BaZn2AlGa4 (Immm)

This crystal was built from BaZn2Al5 (Immm) by replacing 80% of the Al by Ga in an ordered pattern.

Method
We optimised the atoms and lattice with plane-wave r2SCAN, keeping the symmetry. We then ran the hybrid HSE06 on the result. For comparison we relaxed it with PBEsol and the machine-learned potential PET-MAD-S 1.6.

Computing times, on virtual CPUs of a shared AMD EPYC server
Method | k-points | One run
r2SCAN | 10×10×10 | 3.2 min on 1 CPU
PBEsol | 10×10×10 | 2 min on 1 CPU
HSE06 | 8×8×8 | 2.2 min on 12 CPUs
HSEsol | 8×8×8 | 2 min on 12 CPUs
PET-MAD-S 1.6 | n/a | under 1 s on 1 CPU
One run is the wall time to compute the 8-atom cell from scratch, at fixed geometry with those k-points, plus any analysis of its bands, orbitals and charges, which differs between methods.

HSE06 tends to make a metal's bands too wide and its moments too large, so a GGA is often nearer to measurement. The density of states is a broadened average over interpolated bands, and can be 20% or more from the value at the Fermi level itself.

Properties
Property | r2SCAN | HSE06 | PBEsol | PET-MAD-S 1.6
Formation energy (eV/atom) | −0.238 | n/a | −0.238 | −0.253
Volume per atom (Å³) | 20.01 | n/a | 19.55 | 20.06
Bulk modulus (GPa) | n/a | n/a | n/a | 55
Density of states within 0.4 eV of E_F (states/eV per atom) | 0.25 | 0.21 | 0.28 | n/a

It has no band gap in r2SCAN. It has none in HSE06 or HSEsol either.

Stability
At 0 K, PET-MAD-S 1.6 finds no imaginary vibration in a supercell of 64 atoms.

Structure
Orthorhombic, Immm (No. 71), with a = 4.295 Å, b = 7.156 Å, c = 10.417 Å
Al 2d (0, 1/2, 0)
Ga 8l (0, 0.184, 0.3640)
Zn 4j (0, 1/2, 0.2451)
Ba 2a (0, 0, 0)